Relaxed structures: Ba2Cu2Cr2TeS5

In Ba2Cu2Cr2TeS5, every Ba atom was replaced by Ca, Sr or Pb. Each began in the structure of Ba2Cu2Cr2TeS5, and the atoms and the lattice relaxed within its symmetry.

Ba2Cu2Cr2TeS5 (Pm), spin-polarized, relaxed in HSE06:
{"group": "Pm", "cell": {"a": 8.291, "b": 3.887, "c": 8.681, "beta": 108.19}, "sites": [["Ba", "1a", 0.792, 0, 0.7433], ["Ba", "1b", 0.1723, 0.5, 0.2519], ["Cr", "1a", 0.3273, 0, 0.8416], ["Cr", "1b", 0.6836, 0.5, 0.1482], ["Cu", "1a", 0.9236, 0, 0.4098], ["Cu", "1b", 0.085, 0.5, 0.5951], ["S", "1a", 0.2284, 0, 0.544], ["S", "1a", 0.8659, 0, 0.1251], ["S", "1b", 0.1376, 0.5, 0.8682], ["S", "1b", 0.5309, 0.5, 0.8558], ["S", "1b", 0.7853, 0.5, 0.4514], ["Te", "1a", 0.4682, 0, 0.1656]]}

Ba2Cu2Cr2TeS5 (Pm), spin-polarized, relaxed in HSEsol:
{"group": "Pm", "cell": {"a": 8.182, "b": 3.841, "c": 8.589, "beta": 108.25}, "sites": [["Ba", "1a", 0.7911, 0, 0.7428], ["Ba", "1b", 0.1729, 0.5, 0.2519], ["Cr", "1a", 0.3261, 0, 0.842], ["Cr", "1b", 0.6845, 0.5, 0.148], ["Cu", "1a", 0.9244, 0, 0.4094], ["Cu", "1b", 0.0854, 0.5, 0.5952], ["S", "1a", 0.2293, 0, 0.5446], ["S", "1a", 0.8664, 0, 0.1247], ["S", "1b", 0.1358, 0.5, 0.8683], ["S", "1b", 0.5296, 0.5, 0.8555], ["S", "1b", 0.7856, 0.5, 0.4509], ["Te", "1a", 0.4688, 0, 0.1668]]}

Ca2Cu2Cr2TeS5 (Pm), spin-polarized, relaxed in PBEsol:
{"group": "Pm", "cell": {"a": 7.621, "b": 3.689, "c": 8.185, "beta": 105.37}, "sites": [["Ca", "1a", 0.8046, 0, 0.7516], ["Ca", "1b", 0.1607, 0.5, 0.2531], ["Cr", "1a", 0.3282, 0, 0.8309], ["Cr", "1b", 0.6899, 0.5, 0.156], ["Cu", "1a", 0.9147, 0, 0.4077], ["Cu", "1b", 0.0861, 0.5, 0.5948], ["S", "1a", 0.24, 0, 0.5252], ["S", "1a", 0.885, 0, 0.1194], ["S", "1b", 0.1272, 0.5, 0.8749], ["S", "1b", 0.5504, 0.5, 0.8525], ["S", "1b", 0.7651, 0.5, 0.4703], ["Te", "1a", 0.4482, 0, 0.1636]]}

Ca2Cu2Cr2TeS5 (Pm), spin-polarized, relaxed in HSE06:
{"group": "Pm", "cell": {"a": 7.864, "b": 3.746, "c": 8.222, "beta": 104.97}, "sites": [["Ca", "1a", 0.8048, 0, 0.752], ["Ca", "1b", 0.1585, 0.5, 0.2492], ["Cr", "1a", 0.3315, 0, 0.8339], ["Cr", "1b", 0.6852, 0.5, 0.1537], ["Cu", "1a", 0.917, 0, 0.4112], ["Cu", "1b", 0.0838, 0.5, 0.5928], ["S", "1a", 0.2344, 0, 0.523], ["S", "1a", 0.8817, 0, 0.1191], ["S", "1b", 0.1325, 0.5, 0.876], ["S", "1b", 0.5516, 0.5, 0.8495], ["S", "1b", 0.7687, 0.5, 0.472], ["Te", "1a", 0.4503, 0, 0.1676]]}

Ca2Cu2Cr2TeS5 (Pm), spin-polarized, relaxed in HSEsol:
{"group": "Pm", "cell": {"a": 7.741, "b": 3.707, "c": 8.155, "beta": 105.04}, "sites": [["Ca", "1a", 0.805, 0, 0.7514], ["Ca", "1b", 0.1593, 0.5, 0.2502], ["Cr", "1a", 0.3305, 0, 0.8336], ["Cr", "1b", 0.686, 0.5, 0.1542], ["Cu", "1a", 0.9175, 0, 0.4107], ["Cu", "1b", 0.0845, 0.5, 0.5929], ["S", "1a", 0.2364, 0, 0.5239], ["S", "1a", 0.8827, 0, 0.1191], ["S", "1b", 0.1298, 0.5, 0.8757], ["S", "1b", 0.5511, 0.5, 0.8497], ["S", "1b", 0.768, 0.5, 0.471], ["Te", "1a", 0.4494, 0, 0.1674]]}

Sr2Cu2Cr2TeS5 (Pm), spin-polarized, relaxed in PBEsol:
{"group": "Pm", "cell": {"a": 7.853, "b": 3.766, "c": 8.364, "beta": 106.87}, "sites": [["Cr", "1a", 0.3254, 0, 0.8359], ["Cr", "1b", 0.6886, 0.5, 0.1522], ["Cu", "1a", 0.9198, 0, 0.4084], ["Cu", "1b", 0.0871, 0.5, 0.5957], ["S", "1a", 0.2359, 0, 0.5353], ["S", "1a", 0.8757, 0, 0.1223], ["S", "1b", 0.1305, 0.5, 0.8717], ["S", "1b", 0.5384, 0.5, 0.8542], ["S", "1b", 0.7755, 0.5, 0.46], ["Sr", "1a", 0.7959, 0, 0.7482], ["Sr", "1b", 0.1677, 0.5, 0.2511], ["Te", "1a", 0.4595, 0, 0.1649]]}

Sr2Cu2Cr2TeS5 (Pm), spin-polarized, relaxed in HSE06:
{"group": "Pm", "cell": {"a": 8.054, "b": 3.821, "c": 8.437, "beta": 106.45}, "sites": [["Cr", "1a", 0.3291, 0, 0.8375], ["Cr", "1b", 0.6842, 0.5, 0.1513], ["Cu", "1a", 0.9208, 0, 0.4112], ["Cu", "1b", 0.0851, 0.5, 0.5937], ["S", "1a", 0.2322, 0, 0.5334], ["S", "1a", 0.8734, 0, 0.1223], ["S", "1b", 0.1344, 0.5, 0.872], ["S", "1b", 0.5412, 0.5, 0.8524], ["S", "1b", 0.7768, 0.5, 0.4614], ["Sr", "1a", 0.7989, 0, 0.7486], ["Sr", "1b", 0.1653, 0.5, 0.2497], ["Te", "1a", 0.4586, 0, 0.1665]]}

Sr2Cu2Cr2TeS5 (Pm), spin-polarized, relaxed in HSEsol:
{"group": "Pm", "cell": {"a": 7.939, "b": 3.779, "c": 8.355, "beta": 106.52}, "sites": [["Cr", "1a", 0.328, 0, 0.8376], ["Cr", "1b", 0.6851, 0.5, 0.1514], ["Cu", "1a", 0.9215, 0, 0.4105], ["Cu", "1b", 0.0855, 0.5, 0.5939], ["S", "1a", 0.2335, 0, 0.5341], ["S", "1a", 0.8742, 0, 0.1219], ["S", "1b", 0.1324, 0.5, 0.8722], ["S", "1b", 0.5403, 0.5, 0.8523], ["S", "1b", 0.7766, 0.5, 0.4608], ["Sr", "1a", 0.7983, 0, 0.7479], ["Sr", "1b", 0.166, 0.5, 0.2502], ["Te", "1a", 0.4586, 0, 0.1671]]}

Pb2Cu2Cr2TeS5 (Pm), spin-polarized, relaxed in PBEsol (doubtful: two programs disagree under PBEsol):
{"group": "Pm", "cell": {"a": 7.797, "b": 3.732, "c": 8.495, "beta": 107.51}, "sites": [["Cr", "1a", 0.3232, 0, 0.8363], ["Cr", "1b", 0.684, 0.5, 0.154], ["Cu", "1a", 0.9279, 0, 0.4047], ["Cu", "1b", 0.0941, 0.5, 0.5932], ["Pb", "1a", 0.8026, 0, 0.7451], ["Pb", "1b", 0.1658, 0.5, 0.2614], ["S", "1a", 0.2523, 0, 0.542], ["S", "1a", 0.8675, 0, 0.1166], ["S", "1b", 0.1215, 0.5, 0.8655], ["S", "1b", 0.5361, 0.5, 0.863], ["S", "1b", 0.7781, 0.5, 0.4562], ["Te", "1a", 0.447, 0, 0.162]]}

Pb2Cu2Cr2TeS5 (Pm), spin-polarized, relaxed in HSE06:
{"group": "Pm", "cell": {"a": 8.003, "b": 3.79, "c": 8.537, "beta": 106.57}, "sites": [["Cr", "1a", 0.3298, 0, 0.8382], ["Cr", "1b", 0.6801, 0.5, 0.1503], ["Cu", "1a", 0.9221, 0, 0.4084], ["Cu", "1b", 0.086, 0.5, 0.5894], ["Pb", "1a", 0.8143, 0, 0.7475], ["Pb", "1b", 0.1657, 0.5, 0.2629], ["S", "1a", 0.2415, 0, 0.5367], ["S", "1a", 0.8695, 0, 0.1205], ["S", "1b", 0.1281, 0.5, 0.8656], ["S", "1b", 0.5398, 0.5, 0.8579], ["S", "1b", 0.7749, 0.5, 0.4591], ["Te", "1a", 0.4483, 0, 0.1635]]}

Pb2Cu2Cr2TeS5 (Pm), spin-polarized, relaxed in HSEsol:
{"group": "Pm", "cell": {"a": 7.875, "b": 3.752, "c": 8.433, "beta": 106.47}, "sites": [["Cr", "1a", 0.3279, 0, 0.8382], ["Cr", "1b", 0.6816, 0.5, 0.1508], ["Cu", "1a", 0.9241, 0, 0.4084], ["Cu", "1b", 0.0866, 0.5, 0.5901], ["Pb", "1a", 0.8091, 0, 0.7473], ["Pb", "1b", 0.1662, 0.5, 0.2614], ["S", "1a", 0.2433, 0, 0.5375], ["S", "1a", 0.8708, 0, 0.1192], ["S", "1b", 0.1266, 0.5, 0.8669], ["S", "1b", 0.54, 0.5, 0.8574], ["S", "1b", 0.7749, 0.5, 0.4584], ["Te", "1a", 0.4488, 0, 0.1645]]}

Sr2Cu2Cr2TeS5 (Pm), held on the lattice of Ba2Cu2Cr2TeS5, spin-polarized, relaxed in r2SCAN:
{"group": "Pm", "cell": {"a": 8.326, "b": 3.882, "c": 8.669, "beta": 108.3}, "sites": [["Cr", "1a", 0.3296, 0, 0.836], ["Cr", "1b", 0.6821, 0.5, 0.1527], ["Cu", "1a", 0.9223, 0, 0.4127], ["Cu", "1b", 0.0834, 0.5, 0.5911], ["S", "1a", 0.2244, 0, 0.5347], ["S", "1a", 0.8714, 0, 0.1282], ["S", "1b", 0.1349, 0.5, 0.8645], ["S", "1b", 0.5393, 0.5, 0.8544], ["S", "1b", 0.785, 0.5, 0.4606], ["Sr", "1a", 0.8045, 0, 0.7497], ["Sr", "1b", 0.164, 0.5, 0.2512], ["Te", "1a", 0.4589, 0, 0.1641]]}

Sr2Cu2Cr2TeS5 (Pm), held on the lattice of Ba2Cu2Cr2TeS5, spin-polarized, relaxed in PBEsol:
{"group": "Pm", "cell": {"a": 8.104, "b": 3.828, "c": 8.571, "beta": 108.54}, "sites": [["Cr", "1a", 0.3277, 0, 0.8348], ["Cr", "1b", 0.6851, 0.5, 0.1535], ["Cu", "1a", 0.9191, 0, 0.409], ["Cu", "1b", 0.0869, 0.5, 0.5938], ["S", "1a", 0.2289, 0, 0.5355], ["S", "1a", 0.8705, 0, 0.1258], ["S", "1b", 0.1353, 0.5, 0.8674], ["S", "1b", 0.5372, 0.5, 0.8573], ["S", "1b", 0.781, 0.5, 0.4595], ["Sr", "1a", 0.8046, 0, 0.7492], ["Sr", "1b", 0.1647, 0.5, 0.2525], ["Te", "1a", 0.4588, 0, 0.1617]]}

Sr2Cu2Cr2TeS5 (Pm), held on the lattice of Ba2Cu2Cr2TeS5, spin-polarized, relaxed in HSE06:
{"group": "Pm", "cell": {"a": 8.292, "b": 3.886, "c": 8.682, "beta": 108.18}, "sites": [["Cr", "1a", 0.3305, 0, 0.8363], ["Cr", "1b", 0.6817, 0.5, 0.1521], ["Cu", "1a", 0.9193, 0, 0.4117], ["Cu", "1b", 0.0853, 0.5, 0.592], ["S", "1a", 0.2264, 0, 0.534], ["S", "1a", 0.8701, 0, 0.1259], ["S", "1b", 0.1371, 0.5, 0.8672], ["S", "1b", 0.5396, 0.5, 0.8562], ["S", "1b", 0.7812, 0.5, 0.4605], ["Sr", "1a", 0.8069, 0, 0.7493], ["Sr", "1b", 0.1636, 0.5, 0.2531], ["Te", "1a", 0.4581, 0, 0.1618]]}

Sr2Cu2Cr2TeS5 (Pm), held on the lattice of Ba2Cu2Cr2TeS5, spin-polarized, relaxed in HSEsol:
{"group": "Pm", "cell": {"a": 8.183, "b": 3.841, "c": 8.589, "beta": 108.24}, "sites": [["Cr", "1a", 0.3297, 0, 0.8364], ["Cr", "1b", 0.6824, 0.5, 0.1526], ["Cu", "1a", 0.9202, 0, 0.4112], ["Cu", "1b", 0.0858, 0.5, 0.592], ["S", "1a", 0.2273, 0, 0.5345], ["S", "1a", 0.8702, 0, 0.1257], ["S", "1b", 0.1361, 0.5, 0.8675], ["S", "1b", 0.5388, 0.5, 0.856], ["S", "1b", 0.7814, 0.5, 0.4601], ["Sr", "1a", 0.8058, 0, 0.7487], ["Sr", "1b", 0.1642, 0.5, 0.2527], ["Te", "1a", 0.458, 0, 0.1627]]}
